Relaxed structures: SiO2

Films of SiO2 with (001) faces were cut to different thicknesses. Each has the bulk's composition, and bare surfaces. The in-plane lattice was held at the bulk's, and all atoms relaxed.

The (001) surface of SiO2 (P41212), 10.6 Å film, relaxed in PBE (VASP):
18
Lattice="5.0919 0 0 0 5.0919 0 0 0 22.8695" pbc="T T F"
O 3.709 4.375 6.469
Si 4.059 0.531 7.275
O 0.449 1.105 7.57
O 3.035 1.421 8.164
Si 1.513 1.476 8.745
O 1.253 2.972 9.31
O 1.37 0.429 9.987
Si 1.096 4.018 10.54
O 4.667 3.957 11.114
O 2.122 3.681 11.756
Si 3.642 3.62 12.329
O 3.916 2.117 12.883
O 3.799 4.666 13.56
Si 4.059 1.07 14.125
O 0.489 1.124 14.706
O 2.995 1.44 15.3
Si 1.513 2.015 15.594
O 1.163 3.263 16.4
